BaAuZn (Cmcm)

BaAuZn was built from SrPdZn (Pnma) by replacing Pd by Au, then replacing Sr by Ca, then replacing Ca by Ba.

Method
We optimised the atoms and lattice with plane-wave r2SCAN, keeping the symmetry. We then ran the hybrid HSE12s+SOC on the result. For comparison we relaxed it with the hybrid HSE06 and PBEsol.

Computing times, on virtual CPUs of a shared AMD EPYC server
Method | k-points | One run
r2SCAN | 4×7×4 | 2.8 min on 1 CPU
PBEsol | 4×7×4 | 1.8 min on 1 CPU
r2SCAN+SOC | 4×7×4 | 3.6 min on 4 CPUs
HSE12s+SOC | 4×7×4 | 6.8 min on 16 CPUs
HSE06 | 4×7×4 | 2.1 min on 8 CPUs
One run is the wall time to compute the 12-atom cell from scratch, at fixed geometry with those k-points, plus any analysis of its bands, orbitals and charges, which differs between methods.

The cell's proportions changed by 22% as it relaxed. The relaxed crystal lies within 0.1 Å of the higher symmetry P63/mmc. In a test of crystals so near a higher symmetry, about one in twenty had stopped over 1 meV per atom short of its minimum. HSE06 tends to make a metal's bands too wide and its moments too large, so a GGA is often nearer to measurement. HSE12s+SOC tends to make a metal's bands too wide and its moments too large, so a GGA is often nearer to measurement. HSE12s is a refit of the screened hybrid HSE06, with more exact exchange of half the range. The density of states is a broadened average over interpolated bands, and can be 20% or more from the value at the Fermi level itself.

Structure
The crystal is orthorhombic (Cmcm). Its 12-atom cell in POSCAR format:
BaAuZn
1.0
9.0814 0 0
0 4.6377 0
0 0 7.9577
Zn Ba Au
4 4 4
Direct
0.75 0.25 0.0836
0.25 0.75 0.9164
0.75 0.75 0.5836
0.25 0.25 0.4164
0.5 0.25 0.75
0.5 0.75 0.25
0 0.75 0.25
0 0.25 0.75
0.75 0.25 0.4175
0.25 0.75 0.5825
0.75 0.75 0.9175
0.25 0.25 0.0825

Properties
Property | Method and value
Formation energy (eV/atom) | r2SCAN gives −0.589, HSE06 gives −0.529, PBEsol gives −0.513
Volume per atom (Å³) | r2SCAN gives 27.93, HSE06 gives 28.73, PBEsol gives 26.65
Bulk modulus (GPa) | PBEsol gives 45
Density of states within 0.4 eV of E_F (states/eV per atom) | r2SCAN gives 0.59, HSE06 gives 0.53, PBEsol gives 0.58, HSE12s+SOC gives 0.54

It has no band gap in r2SCAN, and the states at the Fermi level are mainly Ba s, Ba d and Zn p. It has none in HSE12s+SOC or HSE06 either.

Stability
At 0 K, PBEsol finds no imaginary vibration at the zone centre.